Tetragonal HfZrMo2 from first principles

HfZrMo2 was derived from HfTaMo2 (P4/mmm) by replacing Ta by Zr.

We optimised the atoms and lattice with plane-wave r2SCAN in our DFT code, keeping the symmetry. For comparison we relaxed it with the hybrid HSE06 (our DFT code).

Computing times, on virtual CPUs of a shared AMD EPYC server
Method | k-points | One run
r2SCAN (our DFT code) | 11×11×5 | 38 s on 1 CPU
OFR2 (VASP) | 11×11×5 | not given
TPSS (VASP) | 11×11×5 | not given
HSE06 (our DFT code) | 9×9×4 | 62 s on 2 CPUs
HISS+SOC (our DFT code) | 9×9×4 | 2.4 min on 8 CPUs
PBEsol+DMFT (w2dynamics) | 16×16×8 | not given
One run is the wall time to compute the 4-atom cell from scratch, at fixed geometry with those k-points, plus any analysis of its bands, orbitals and charges, which differs between methods. DMFT's k-points and times are for primitive cells, which can have fewer atoms, and one run covers its bands and all the iterations of its loop.

The plasma energy is the unscreened one, from the bands' slopes on the Fermi surface, which was sampled on a fine grid of its own, and not on the k-mesh. It is not the plasmon's energy, which is shifted by transitions between bands. Among metals that have been measured, Drude fits to optical data mostly come within 10% of such values for simple and noble metals. They are up to about 40% lower for transition metals and their compounds, and lower still for strongly correlated ones. The mean over directions is a root mean square. Spin-orbit coupling can matter with Hf: in tests on metals with 5d elements, it lowered the plasma energy by 5% typically and 17% at most. The product ρλ of resistivity and mean free path follows from the Fermi surface alone, which was sampled on a fine grid of its own, and not on the k-mesh. It assumes one mean free path λ for all electrons, and gives neither ρ nor λ by itself. The smaller it is, the less resistivity a thin film's or wire's surfaces add. As a guide to real films it is rough: among metals that have been measured, fits to resistivity against thickness match it for some, and are larger for most, at times tenfold. The mean over directions is a harmonic one. Spin-orbit coupling can matter with Hf: in tests on W and Pt, it raised ρλ by 10 to 25%. HSE06 tends to make a metal's bands too wide and its moments too large, so a GGA is often nearer to measurement.

data_HfZrMo2
_symmetry_space_group_name_H-M 'P4/mmm'
_symmetry_Int_Tables_number 123
_cell_length_a 3.316
_cell_length_b 3.316
_cell_length_c 6.662
_cell_angle_alpha 90
_cell_angle_beta 90
_cell_angle_gamma 90
loop_
_atom_site_label
_atom_site_fract_x
_atom_site_fract_y
_atom_site_fract_z
Mo1 0.5 0.5 0.2508
Hf1 0 0 0
Zr1 0 0 0.5

Method | Formation energy (eV/atom) | Volume per atom (Å³) | Drude plasma energy (mean over directions), in eV | Resistivity times mean free path, ρλ (mean over directions), in 10⁻¹⁶ Ω m²
r2SCAN | 0.081 | 18.31 | 7.79 | 4.42
HSE06 | 0.177 | 18.17 | n/a | n/a

It has no band gap in r2SCAN. It has none in HSE06 or HISS+SOC either. Dynamical mean-field theory (PBEsol+DMFT in w2dynamics; U = 3.2 eV and J = 0.53 eV on Mo d) describes the paramagnet at 600 K. Such results depend on U and J. The paramagnet is a Fermi liquid. It has a mass enhancement of 1.1 and no large unscreened d moment.

At 0 K, r2SCAN finds an imaginary vibration in a supercell of 400 atoms, which may only come from too few k-points, though PBEsol in our DFT code finds no imaginary vibration in a supercell of 128 atoms. In r2SCAN it is unstable against its elements.